Relaxed structures: Ti4VGe3

In Ti4VGe3, one V atom in 4 was replaced by Mn, Mo or W. All runs used one cell of 32 atoms, in which the atoms and the lattice relaxed.

Ti4VGe3 (C2/c), relaxed in r2SCAN:
{"group": "C2/c", "cell": {"a": 11.099, "b": 9.909, "c": 5.004, "beta": 116.79}, "sites": [["Ge", "4e", 0, 0, 0.75], ["Ge", "8f", 0.1578, 0.3422, 0.6577], ["Ti", "8f", 0.0802, 0.2225, 0.0802], ["Ti", "8f", 0.2225, 0.0802, 0.7225], ["V", "4e", 0, 0.5, 0.25]]}

Ti4VGe3 (C2/c), relaxed in PBEsol:
{"group": "C2/c", "cell": {"a": 11.024, "b": 9.852, "c": 4.949, "beta": 116.67}, "sites": [["Ge", "4e", 0, 0, 0.75], ["Ge", "8f", 0.1581, 0.3418, 0.658], ["Ti", "8f", 0.0799, 0.2224, 0.0799], ["Ti", "8f", 0.2225, 0.0799, 0.7224], ["V", "4e", 0, 0.5, 0.25]]}

Ti4VGe3 (C2/c), relaxed in r2SCAN+rVV10:
{"group": "C2/c", "cell": {"a": 11.072, "b": 9.886, "c": 4.988, "beta": 116.77}, "sites": [["Ge", "4e", 0, 0, 0.75], ["Ge", "8f", 0.1579, 0.3421, 0.6578], ["Ti", "8f", 0.0801, 0.2225, 0.0802], ["Ti", "8f", 0.2226, 0.0801, 0.7225], ["V", "4e", 0, 0.5, 0.25]]}

Ti4VGe3 (C2/c), relaxed in HSE06:
{"group": "C2/c", "cell": {"a": 11.055, "b": 9.858, "c": 5.004, "beta": 116.91}, "sites": [["Ge", "4e", 0, 0, 0.75], ["Ge", "8f", 0.1571, 0.3429, 0.6569], ["Ti", "8f", 0.0812, 0.2228, 0.0812], ["Ti", "8f", 0.2228, 0.0812, 0.7229], ["V", "4e", 0, 0.5, 0.75]]}

Mn substituting for V in Ti4VGe3 (C2/c), 1 in 4, relaxed in r2SCAN:
32
Lattice="4.9424 -4.9424 -2.4929 -4.9424 -4.9424 2.4929 0.0008 0 -9.97" pbc="T T T"
Ge 4.933 -4.943 -11.216
Ge 1.562 -6.498 -9.973
Ti 2.739 -4.142 -9.96
Ti 0.801 -2.196 -9.958
V 0.009 -4.942 -8.695
Ti 0.796 -7.69 -7.479
Ti 2.749 -5.736 -7.476
Ti -2.743 -4.156 -7.475
Ti -0.785 -2.207 -7.475
Ge -1.538 -6.486 -7.446
Ge 1.549 -3.4 -7.443
Mn 0.001 -4.938 -6.231
Ge 0.001 -0.002 -6.231
Ti -0.795 -7.69 -4.983
Ge 1.539 -6.486 -5.016
Ti -2.748 -5.736 -4.986
Ti 2.744 -4.156 -4.988
Ge -1.548 -3.4 -5.019
Ti 0.786 -2.207 -4.988
V -0.007 -4.942 -3.768
Ti 0.791 -7.677 -2.5
Ge -1.561 -6.498 -2.49
Ti 2.735 -5.736 -2.504
Ti -2.738 -4.142 -2.503
Ge 1.553 -3.385 -2.495
Ti -0.8 -2.196 -2.505
Ge 0 -9.882 -1.246
Ge -4.932 -4.943 -1.247
V 0 -4.944 -1.246
Ti -0.791 -7.677 0.007
Ti -2.734 -5.736 0.012
Ge -1.553 -3.385 0.002

Mn substituting for V in Ti4VGe3 (C2/c), 1 in 4, relaxed in PBEsol:
32
Lattice="4.9118 -4.912 -2.4693 -4.9118 -4.912 2.4693 0.0001 0 -9.877" pbc="T T T"
Ge 4.902 -4.912 -11.111
Ge 1.555 -6.462 -9.879
Ti 2.72 -4.12 -9.866
Ti 0.792 -2.183 -9.865
V 0.007 -4.912 -8.619
Ti 0.788 -7.642 -7.408
Ge -1.531 -6.448 -7.378
Ti 2.73 -5.699 -7.405
Ti -2.725 -4.133 -7.406
Ge 1.541 -3.378 -7.374
Ti -0.778 -2.195 -7.405
Mn 0 -4.908 -6.173
Ge 0 -0.003 -6.173
Ge 1.531 -6.448 -4.969
Ge -1.541 -3.378 -4.972
Ti -0.788 -7.642 -4.938
Ti -2.73 -5.699 -4.941
Ti 2.726 -4.133 -4.941
Ti 0.778 -2.195 -4.941
V -0.007 -4.912 -3.727
Ti 0.783 -7.629 -2.477
Ge -1.555 -6.462 -2.467
Ti 2.716 -5.696 -2.48
Ti -2.72 -4.12 -2.48
Ge 1.547 -3.36 -2.472
Ti -0.792 -2.183 -2.481
Ge 0 -9.821 -1.235
Ge -4.902 -4.912 -1.236
V 0 -4.914 -1.235
Ti -0.783 -7.629 0.008
Ti -2.716 -5.696 0.011
Ge -1.547 -3.36 0.002

Mn substituting for V in Ti4VGe3 (C2/c), 1 in 4, relaxed in r2SCAN+rVV10:
32
Lattice="4.9309 -4.931 -2.4851 -4.9309 -4.931 2.4851 0.0005 0 -9.9396" pbc="T T T"
Ge 4.921 -4.931 -11.181
Ge 1.559 -6.485 -9.942
Ti 2.732 -4.133 -9.929
Ti 0.798 -2.191 -9.927
V 0.008 -4.931 -8.669
Ti 0.794 -7.672 -7.456
Ti 2.742 -5.723 -7.453
Ti -2.737 -4.146 -7.452
Ti -0.783 -2.203 -7.452
Ge -1.536 -6.472 -7.423
Ge 1.546 -3.392 -7.42
Mn 0 -4.927 -6.212
Ge 0 -0.002 -6.212
Ti -0.793 -7.672 -4.968
Ge 1.536 -6.472 -5.001
Ti -2.742 -5.723 -4.971
Ti 2.737 -4.146 -4.972
Ge -1.545 -3.392 -5.004
Ti 0.784 -2.203 -4.973
V -0.007 -4.931 -3.756
Ti 0.789 -7.659 -2.492
Ge -1.559 -6.485 -2.482
Ti 2.728 -5.722 -2.497
Ti -2.731 -4.133 -2.496
Ge 1.551 -3.375 -2.487
Ti -0.798 -2.191 -2.497
Ge 0 -9.859 -1.242
Ge -4.921 -4.931 -1.243
V 0 -4.933 -1.242
Ti -0.789 -7.659 0.008
Ti -2.728 -5.722 0.012
Ge -1.551 -3.375 0.002

Mn substituting for V in Ti4VGe3 (C2/c), 1 in 4, relaxed in HSE06:
32
Lattice="4.9214 -4.9217 -2.4858 -4.9214 -4.9217 2.4858 -0.0013 0 -9.9459" pbc="T T T"
Ge 4.908 -4.923 -11.187
Ge 1.55 -6.467 -9.949
Ti 2.725 -4.114 -9.935
Ti 0.803 -2.186 -9.934
V 0.011 -4.921 -8.666
Ti 0.797 -7.658 -7.464
Ti 2.737 -5.716 -7.458
Ti -2.736 -4.132 -7.459
Ti -0.787 -2.201 -7.456
Ge -1.53 -6.454 -7.426
Ge 1.541 -3.385 -7.422
Mn -0.001 -4.915 -6.216
Ge -0.001 -0.001 -6.216
Ti -0.798 -7.658 -4.969
Ge 1.528 -6.454 -5.006
Ti -2.739 -5.716 -4.974
Ti 2.734 -4.132 -4.973
Ge -1.543 -3.385 -5.011
Ti 0.785 -2.201 -4.976
V -0.012 -4.921 -3.766
Ti 0.794 -7.645 -2.493
Ge -1.552 -6.467 -2.484
Ti 2.723 -5.724 -2.499
Ti -2.727 -4.114 -2.497
Ge 1.541 -3.379 -2.489
Ti -0.805 -2.186 -2.498
Ge 0 -9.842 -1.243
Ge -4.909 -4.923 -1.245
V 0 -4.926 -1.243
Ti -0.794 -7.645 0.006
Ti -2.724 -5.724 0.012
Ge -1.541 -3.379 0.002

Mo substituting for V in Ti4VGe3 (C2/c), 1 in 4, relaxed in r2SCAN:
32
Lattice="4.9584 -4.9588 -2.5094 -4.9584 -4.9588 2.5094 -0.0006 0 -10.0389" pbc="T T T"
Ge 1.566 -6.53 -10.043
Ti 2.749 -4.174 -10.043
Ti 0.784 -2.205 -10.043
V 0.006 -4.958 -8.792
Ge 0 0 -8.785
Ge -1.589 -6.545 -7.565
Ge 1.591 -3.361 -7.562
Ti 0.78 -7.709 -7.526
Ti 2.747 -5.734 -7.526
Ti -2.753 -4.172 -7.528
Ti -0.788 -2.208 -7.528
Mo 0 -4.955 -6.274
Ge 0 -0.001 -6.274
Ti -0.781 -7.709 -5.022
Ge 1.588 -6.545 -4.984
Ti -2.747 -5.734 -5.022
Ti 2.752 -4.172 -5.021
Ge -1.591 -3.361 -4.987
Ti 0.788 -2.208 -5.021
V -0.007 -4.958 -3.756
Ge 0 0 -3.764
Ti 0.792 -7.714 -2.506
Ge -1.567 -6.53 -2.506
Ti 2.755 -5.754 -2.505
Ti -2.75 -4.174 -2.505
Ge 1.565 -3.399 -2.509
Ti -0.785 -2.205 -2.505
Ge 0 -9.916 -1.255
V 0 -4.963 -1.255
Ti -0.792 -7.714 -0.003
Ti -2.755 -5.754 -0.004
Ge -1.565 -3.399 -0.001

Mo substituting for V in Ti4VGe3 (C2/c), 1 in 4, relaxed in PBEsol:
32
Lattice="4.929 -4.9296 -2.4833 -4.929 -4.9296 2.4833 -0.0011 0 -9.9354" pbc="T T T"
Ge 1.559 -6.495 -9.938
Ti 2.732 -4.153 -9.94
Ti 0.775 -2.192 -9.941
V 0.005 -4.929 -8.699
Ge -0.001 0 -8.694
Ge -1.585 -6.511 -7.487
Ge 1.585 -3.336 -7.484
Ti 0.772 -7.663 -7.448
Ti 2.731 -5.697 -7.448
Ti -2.738 -4.15 -7.45
Ti -0.783 -2.194 -7.449
Mo -0.001 -4.926 -6.21
Ge -0.001 -0.001 -6.21
Ti -0.773 -7.663 -4.971
Ti -2.732 -5.697 -4.972
Ti 2.736 -4.15 -4.969
Ti 0.781 -2.194 -4.971
Ge 1.584 -6.511 -4.933
Ge -1.586 -3.336 -4.936
V -0.007 -4.929 -3.721
Ge -0.001 0 -3.725
Ti 0.785 -7.669 -2.479
Ge -1.561 -6.495 -2.481
Ti 2.739 -5.718 -2.477
Ti -2.734 -4.153 -2.48
Ge 1.559 -3.376 -2.483
Ti -0.777 -2.192 -2.479
V 0 -4.934 -1.242
Ge 0 0.001 -1.242
Ti -0.785 -7.669 -0.005
Ti -2.739 -5.718 -0.006
Ge -1.559 -3.376 -0.001

Mo substituting for V in Ti4VGe3 (C2/c), 1 in 4, relaxed in r2SCAN+rVV10:
32
Lattice="4.947 -4.9474 -2.5015 -4.947 -4.9474 2.5015 -0.0007 0 -10.0074" pbc="T T T"
Ge 1.564 -6.517 -10.011
Ti 2.743 -4.165 -10.012
Ti 0.782 -2.2 -10.012
V 0.006 -4.947 -8.765
Ge 0 0 -8.757
Ti 0.778 -7.691 -7.503
Ge -1.587 -6.531 -7.541
Ti 2.74 -5.721 -7.503
Ti -2.746 -4.163 -7.504
Ge 1.588 -3.351 -7.538
Ti -0.786 -2.203 -7.504
Mo 0 -4.944 -6.255
Ge 0 -0.001 -6.255
Ti -0.779 -7.691 -5.006
Ge 1.586 -6.531 -4.968
Ti -2.741 -5.721 -5.007
Ti 2.745 -4.163 -5.005
Ge -1.589 -3.351 -4.971
Ti 0.786 -2.203 -5.006
Ge -0.001 0 -3.752
V -0.007 -4.947 -3.744
Ti 0.79 -7.696 -2.498
Ge -1.565 -6.517 -2.498
Ti 2.749 -5.741 -2.497
Ti -2.744 -4.165 -2.498
Ge 1.562 -3.39 -2.501
Ti -0.783 -2.2 -2.497
V 0 -4.952 -1.251
Ge 0 0.001 -1.251
Ti -0.79 -7.696 -0.004
Ti -2.749 -5.741 -0.005
Ge -1.563 -3.39 -0.001

Mo substituting for V in Ti4VGe3 (C2/c), 1 in 4, relaxed in HSE06:
32
Lattice="4.9328 -4.9329 -2.5112 -4.9328 -4.9329 2.5112 0.001 0 -10.0427" pbc="T T T"
Ge 1.555 -6.49 -10.049
Ti 2.736 -4.142 -10.048
Ti 0.793 -2.195 -10.047
V 0.009 -4.933 -8.807
Ge -1.569 -6.501 -7.57
Ge 1.575 -3.353 -7.568
Ti 0.788 -7.667 -7.529
Ti 2.73 -5.716 -7.532
Ti -2.734 -4.14 -7.531
Ti -0.791 -2.201 -7.534
Ge -4.93 -4.933 -6.277
Mo 0.001 -4.928 -6.277
Ge 4.932 -4.933 -6.276
Ge 0.001 -0.004 -6.277
Ti -0.787 -7.667 -5.024
Ge 1.571 -6.501 -4.984
Ti -2.728 -5.716 -5.022
Ti 2.735 -4.14 -5.022
Ge -1.574 -3.353 -4.985
Ti 0.792 -2.201 -5.019
V -0.008 -4.933 -3.747
Ti 0.797 -7.671 -2.51
Ge -1.554 -6.49 -2.505
Ti 2.74 -5.733 -2.51
Ti -2.734 -4.142 -2.505
Ge 1.551 -3.386 -2.508
Ti -0.792 -2.195 -2.506
Ge 0 -9.863 -1.255
V 0 -4.936 -1.255
Ti -0.796 -7.671 -0.001
Ti -2.74 -5.733 -0.001
Ge -1.551 -3.386 -0.003

W substituting for V in Ti4VGe3 (C2/c), 1 in 4, relaxed in r2SCAN:
32
Lattice="4.9553 -4.9558 -2.5127 -4.9553 -4.9558 2.5127 -0.001 0 -10.0528" pbc="T T T"
Ge 1.568 -6.528 -10.058
Ti 2.748 -4.172 -10.056
Ti 0.784 -2.204 -10.058
V 0.005 -4.955 -8.819
Ge -1.587 -6.54 -7.58
Ge 1.589 -3.361 -7.578
Ti 0.78 -7.701 -7.533
Ti 2.741 -5.733 -7.534
Ti -2.746 -4.17 -7.536
Ti -0.787 -2.211 -7.536
Ge -4.954 -4.956 -6.283
W -0.001 -4.952 -6.283
Ge 4.953 -4.956 -6.282
Ge -0.001 -0.003 -6.283
Ti -0.781 -7.701 -5.032
Ge 1.586 -6.54 -4.986
Ti -2.742 -5.733 -5.032
Ti 2.745 -4.17 -5.03
Ge -1.59 -3.361 -4.988
Ti 0.786 -2.211 -5.03
V -0.006 -4.955 -3.747
Ti 0.79 -7.707 -2.511
Ge -1.569 -6.528 -2.508
Ti 2.753 -5.748 -2.509
Ti -2.749 -4.172 -2.51
Ge 1.566 -3.393 -2.51
Ti -0.785 -2.204 -2.508
Ge 0 -9.909 -1.257
V 0 -4.96 -1.257
Ti -0.79 -7.707 -0.003
Ti -2.753 -5.748 -0.005
Ge -1.566 -3.393 -0.003

W substituting for V in Ti4VGe3 (C2/c), 1 in 4, relaxed in PBEsol:
32
Lattice="4.9266 -4.9272 -2.4868 -4.9266 -4.9272 2.4868 -0.0014 0 -9.9502" pbc="T T T"
Ge 1.562 -6.495 -9.954
Ti 2.732 -4.152 -9.955
Ti 0.774 -2.191 -9.956
V 0.004 -4.927 -8.73
Ti 0.771 -7.657 -7.456
Ge -1.584 -6.508 -7.504
Ti 2.725 -5.696 -7.457
Ti -2.731 -4.149 -7.459
Ge 1.584 -3.336 -7.503
Ti -0.781 -2.197 -7.458
Ge -4.925 -4.927 -6.219
W -0.001 -4.924 -6.219
Ge 4.923 -4.927 -6.218
Ge -0.001 -0.003 -6.219
Ti -0.773 -7.657 -4.981
Ti -2.727 -5.696 -4.981
Ti 2.73 -4.149 -4.978
Ti 0.779 -2.197 -4.979
Ge 1.582 -6.508 -4.933
Ge -1.586 -3.336 -4.935
V -0.006 -4.927 -3.708
Ti 0.783 -7.664 -2.483
Ge -1.563 -6.495 -2.483
Ti 2.738 -5.712 -2.48
Ti -2.734 -4.152 -2.483
Ge 1.561 -3.371 -2.485
Ti -0.776 -2.191 -2.481
Ge 0 -9.852 -1.244
V 0 -4.932 -1.244
Ti -0.783 -7.664 -0.004
Ti -2.738 -5.712 -0.007
Ge -1.561 -3.371 -0.003

W substituting for V in Ti4VGe3 (C2/c), 1 in 4, relaxed in r2SCAN+rVV10:
32
Lattice="4.9439 -4.9444 -2.5048 -4.9439 -4.9444 2.5048 -0.001 0 -10.0209" pbc="T T T"
Ge 1.566 -6.515 -10.026
Ti 2.742 -4.163 -10.025
Ti 0.781 -2.199 -10.026
V 0.005 -4.944 -8.791
Ge -1.585 -6.527 -7.556
Ge 1.587 -3.352 -7.554
Ti 0.777 -7.683 -7.51
Ti 2.734 -5.719 -7.511
Ti -2.74 -4.161 -7.512
Ti -0.785 -2.206 -7.512
Ge -4.943 -4.944 -6.264
W -0.001 -4.941 -6.263
Ge 4.941 -4.944 -6.263
Ge -0.001 -0.003 -6.263
Ti -0.779 -7.683 -5.016
Ge 1.584 -6.527 -4.97
Ti -2.736 -5.719 -5.016
Ti 2.739 -4.161 -5.014
Ge -1.588 -3.352 -4.972
Ti 0.783 -2.206 -5.014
V -0.006 -4.944 -3.735
Ti 0.788 -7.69 -2.502
Ge -1.567 -6.515 -2.501
Ti 2.747 -5.735 -2.5
Ti -2.743 -4.163 -2.501
Ge 1.563 -3.384 -2.502
Ti -0.782 -2.199 -2.5
Ge 0 -9.886 -1.253
V 0 -4.949 -1.253
Ti -0.788 -7.69 -0.003
Ti -2.747 -5.735 -0.005
Ge -1.564 -3.384 -0.003

W substituting for V in Ti4VGe3 (C2/c), 1 in 4, relaxed in HSE06:
32
Lattice="4.9301 -4.9304 -2.515 -4.9301 -4.9304 2.515 0.0005 0 -10.0589" pbc="T T T"
Ge 1.555 -6.488 -10.066
Ti 2.735 -4.14 -10.064
Ti 0.791 -2.194 -10.063
V 0.006 -4.93 -8.832
Ge -1.571 -6.5 -7.589
Ge 1.575 -3.351 -7.589
Ti 0.788 -7.66 -7.538
Ti 2.724 -5.715 -7.541
Ti -2.729 -4.138 -7.541
Ti -0.792 -2.202 -7.544
Ge -4.926 -4.93 -6.287
W 0 -4.926 -6.287
Ge 4.927 -4.93 -6.286
Ge 0 -0.005 -6.287
Ti -0.787 -7.66 -5.036
Ge 1.572 -6.5 -4.984
Ti -2.724 -5.715 -5.032
Ti 2.729 -4.138 -5.033
Ge -1.575 -3.351 -4.985
Ti 0.792 -2.202 -5.03
V -0.005 -4.93 -3.742
Ti 0.795 -7.666 -2.513
Ge -1.555 -6.488 -2.507
Ti 2.739 -5.728 -2.513
Ti -2.734 -4.14 -2.51
Ge 1.552 -3.382 -2.51
Ti -0.791 -2.194 -2.51
Ge 0 -9.857 -1.257
V 0 -4.934 -1.257
Ti -0.795 -7.666 -0.001
Ti -2.739 -5.728 -0.002
Ge -1.552 -3.382 -0.005
